Crystal record: TaNb3S8 (Cmmm)

This crystal was modelled from TaNb3O8 (Cmmm; itself made from NbO2 by substitution) by replacing O by S.

How was it computed?
The geometry is from PBEsol (420 eV cutoff) under symmetry constraints. Values from the machine-learned potential MACE-MPA-0 and r2SCAN follow a separate relaxation.

Computing times, on virtual CPUs of a shared Intel Xeon (Granite Rapids) server
Method | k-points | One run
PBEsol | 6×6×5 | 84 s on 1 CPU
r2SCAN | 6×6×5 | 64 s on 1 CPU
MACE-MPA-0 | n/a | under 1 s on 1 CPU
One run is the wall time to compute the 12-atom cell from scratch, at fixed geometry with those k-points, plus any analysis of its bands, orbitals and charges, which differs between methods.

The density of states is a broadened average over interpolated bands, and can be 20% or more from the value at the Fermi level itself. The formation energy's elemental references include the S8 molecule.

Where are the atoms?
The crystal is orthorhombic (Cmmm). Its primitive cell in POSCAR format:
TaNb3S8
1.0
0 -4.2392 -4.2444
0 4.2392 -4.2444
6.5908 0 0
S Nb Ta
8 3 1
Direct
0.2926 0.7074 0
0.7934 0.7934 0.2508
0.7074 0.2926 0
0.2066 0.2066 0.2508
0.2918 0.7082 0.5
0.7934 0.7934 0.7492
0.7082 0.2918 0.5
0.2066 0.2066 0.7492
0.5 0.5 0.2492
0 0 0
0.5 0.5 0.7508
0 0 0.5

What does the calculation predict?
Property | PBEsol | MACE-MPA-0 | r2SCAN
Formation energy (eV/atom) | −0.967 | −0.874 | −1.081
Volume per atom (Å³) | 19.76 | 20.42 | 20.36
Bulk modulus (GPa) | n/a | 96 | n/a
Density of states within 0.4 eV of E_F (states/eV per atom) | 0.52 | n/a | 0.53
Highest phonon at Γ (cm⁻¹) | 441 | 372 | n/a

It has no band gap in PBEsol, and the states at the Fermi level are mainly Nb d and S p.

What is known of its stability?
At 0 K, PBEsol finds no imaginary vibration at the zone centre.